Crystal record: ZrCo2Sb2 (I4/mmm)

This crystal was modelled from ZrCo2P2 (I4/mmm) by replacing P by Sb.

The geometry is from r2SCAN (our DFT code, 500 eV cutoff) under symmetry constraints. Values from the hybrid HSE06 (our DFT code) and PBEsol (our DFT code) follow a separate relaxation.

Computing times, on virtual CPUs of a shared AMD EPYC server
Method | k-points | One run
r2SCAN (our DFT code) | 11×11×11 | 1.8 min on 1 CPU
PBEsol (our DFT code) | 11×11×11 | 58 s on 1 CPU
r2SCAN+rVV10 (our DFT code) | 11×11×11 | 80 s on 1 CPU
HSE12 (our DFT code) | 9×9×9 | 53 s on 16 CPUs
HSE06 (our DFT code) | 9×9×9 | 46 s on 16 CPUs
PBEsol+DMFT (w2dynamics) | 12×12×12 | not given
One run is the wall time to compute the 5-atom cell from scratch, at fixed geometry with those k-points, plus any analysis of its bands, orbitals and charges, which differs between methods. DMFT's k-points and times are for primitive cells, which can have fewer atoms, and one run covers its bands and all the iterations of its loop.

A machine-learned potential finds that this structure, once disturbed, distorts and gains at least 109 meV per atom. r2SCAN tends to overstate a metal's moments. HSE06 tends to make a metal's bands too wide and its moments too large, so a GGA is often nearer to measurement. Bulk ZrCo2Sb2 was computed with parallel spins. At its relaxed geometry under PBEsol, one antiparallel start ends within 15 meV per magnetic atom, so the true order is left open. That test may not hold for r2SCAN, which finds much larger moments.

Property | r2SCAN | HSE06 | PBEsol
Formation energy (eV/atom) | −0.042 | −0.053 | −0.134
Spin moment per atom (μB) | 0.29 | 0.36 | 0.21
Volume per atom (Å³) | 17.93 | 17.78 | 17.46
Bulk modulus (GPa) | n/a | n/a | 136

It has no band gap in r2SCAN, and the states at the Fermi level are mainly Co d and Zr d. It has none in HSE12 or HSE06 either. The hybrid HSE12 in our DFT code disagrees on the spin moment per atom, giving 0.56 μB. BLYP in the program VASP disagrees on the volume per atom, giving 19.33 Å³. Dynamical mean-field theory (PBEsol+DMFT in w2dynamics; U = 7.3 eV and J = 0.88 eV on Co d; a static U of 2 eV on Sb p) describes the paramagnet at 600 K. Such results depend on U and J, and some true Mott insulators stay metals. The paramagnet is a Fermi liquid. It has a mass enhancement of 1.6 and no large unscreened d moment.

At 0 K, r2SCAN finds no imaginary vibration at the zone centre, though the hybrid HSE12 in our DFT code finds it unstable, with imaginary vibration at the zone centre (down to 260i cm⁻¹).

data_ZrCo2Sb2
_symmetry_space_group_name_H-M 'I4/mmm'
_symmetry_Int_Tables_number 139
_cell_length_a 4.048
_cell_length_b 4.048
_cell_length_c 10.939
_cell_angle_alpha 90
_cell_angle_beta 90
_cell_angle_gamma 90
loop_
_atom_site_label
_atom_site_fract_x
_atom_site_fract_y
_atom_site_fract_z
Sb1 0 0 0.3723
Co1 0 0.5 0.25
Zr1 0 0 0